Relaxed structures: MgFeCr3AlO8

In MgFeCr3AlO8, one O atom in 16 (next to 3 Cr and 1 Fe) was replaced by N or F. All runs used one cell of 28 atoms, in which the atoms and the lattice relaxed.

N substituting for O (next to 3 Cr and 1 Fe) in MgFeCr3AlO8 (R3m), 1 in 16, spin-polarized, not the ground state, relaxed in r2SCAN:
28
Lattice="-5.8885 0 0 2.9442 5.0996 0 2.9442 1.6999 -9.5121" pbc="T T T"
Mg -2.944 1.7 -9.503
O -1.308 2.644 -8.935
O 1.308 2.644 -8.935
O 0 4.911 -8.935
N 2.944 5.1 -8.803
Cr 0 1.699 -7.764
Cr -1.473 4.25 -7.764
Cr 1.473 4.25 -7.764
O 0 3.4 -6.695
O 2.944 3.58 -6.534
O 1.628 5.859 -6.534
O 4.26 5.859 -6.534
Fe -2.944 1.7 -5.988
Al 2.944 5.1 -5.357
Mg 0 3.4 -4.77
O 0 1.511 -4.157
O -1.636 4.344 -4.157
O 1.636 4.344 -4.157
O -2.944 1.7 -4.016
Cr -4.426 0.844 -2.99
Cr -1.462 0.844 -2.99
Cr -2.944 3.411 -2.99
O 2.944 5.1 -1.963
O -1.625 2.462 -1.808
O 1.625 2.462 -1.808
O 0 5.276 -1.808
Fe 0 3.4 -1.143
Al -2.944 1.7 -0.574

N substituting for O (next to 3 Cr and 1 Fe) in MgFeCr3AlO8 (R3m), 1 in 16, spin-polarized, not the ground state, relaxed in PBEsol:
28
Lattice="-5.8661 0 0 2.9331 5.0802 0 2.9331 1.6934 -9.4536" pbc="T T T"
Mg -2.933 1.693 -9.446
O -1.301 2.636 -8.877
O 1.301 2.636 -8.877
O 0 4.889 -8.877
N 2.933 5.08 -8.668
Cr 0 1.693 -7.732
Cr -1.467 4.234 -7.732
Cr 1.467 4.234 -7.732
O 0 3.387 -6.658
O 2.933 3.563 -6.52
O 1.619 5.839 -6.52
O 4.247 5.839 -6.52
Fe -2.933 1.693 -5.949
Al 2.933 5.08 -5.324
Mg 0 3.387 -4.719
O 0 1.502 -4.131
O -1.632 4.329 -4.131
O 1.632 4.329 -4.131
O -2.933 1.693 -3.988
Cr -4.409 0.841 -2.968
Cr -1.457 0.841 -2.968
Cr -2.933 3.398 -2.968
O 2.933 5.08 -1.955
O -1.617 2.453 -1.793
O 1.617 2.453 -1.793
O 0 5.254 -1.793
Fe 0 3.387 -1.109
Al -2.933 1.693 -0.6

F substituting for O (next to 3 Cr and 1 Fe) in MgFeCr3AlO8 (R3m), 1 in 16, spin-polarized, not the ground state, relaxed in r2SCAN:
28
Lattice="-5.9222 0 0 2.9611 5.1288 0 2.9611 1.7096 -9.4952" pbc="T T T"
Mg -2.961 1.71 -9.492
O -1.314 2.661 -8.879
O 1.314 2.661 -8.879
O 0 4.936 -8.879
F 2.961 5.129 -8.793
Cr 0 1.749 -7.675
Cr -1.446 4.254 -7.675
Cr 1.446 4.254 -7.675
O 0 3.419 -6.677
O 2.961 3.642 -6.564
O 1.673 5.872 -6.564
O 4.249 5.872 -6.564
Fe -2.961 1.71 -5.981
Al 2.961 5.129 -5.323
Mg 0 3.419 -4.698
O 0 1.519 -4.164
O -1.645 4.369 -4.164
O 1.645 4.369 -4.164
O -2.961 1.71 -3.992
Cr -4.438 0.857 -2.976
Cr -1.484 0.857 -2.976
Cr -2.961 3.415 -2.976
O 2.961 5.129 -1.951
O -1.678 2.45 -1.791
O 1.678 2.45 -1.791
O 0 5.357 -1.791
Fe 0 3.419 -1.475
Al -2.961 1.71 -0.587

F substituting for O (next to 3 Cr and 1 Fe) in MgFeCr3AlO8 (R3m), 1 in 16, spin-polarized, not the ground state, relaxed in PBEsol:
28
Lattice="-5.891 0 0 2.9455 5.1018 0 2.9455 1.7006 -9.4798" pbc="T T T"
Mg -2.945 1.701 -9.474
O -1.307 2.646 -8.86
O 1.307 2.646 -8.86
O 0 4.911 -8.86
F 2.945 5.102 -8.805
Cr 0 1.74 -7.658
Cr -1.438 4.232 -7.658
Cr 1.438 4.232 -7.658
O 0 3.401 -6.68
O 2.946 3.609 -6.545
O 1.653 5.848 -6.545
O 4.238 5.848 -6.545
Fe -2.945 1.701 -5.97
Al 2.946 5.102 -5.31
Mg 0 3.401 -4.692
O 0 1.511 -4.15
O -1.637 4.346 -4.15
O 1.637 4.346 -4.15
O -2.945 1.701 -3.998
Cr -4.417 0.851 -2.973
Cr -1.474 0.851 -2.973
Cr -2.945 3.4 -2.973
O 2.945 5.102 -1.957
O -1.66 2.443 -1.791
O 1.66 2.443 -1.791
O 0 5.318 -1.791
Fe 0 3.401 -1.493
Al -2.945 1.701 -0.574
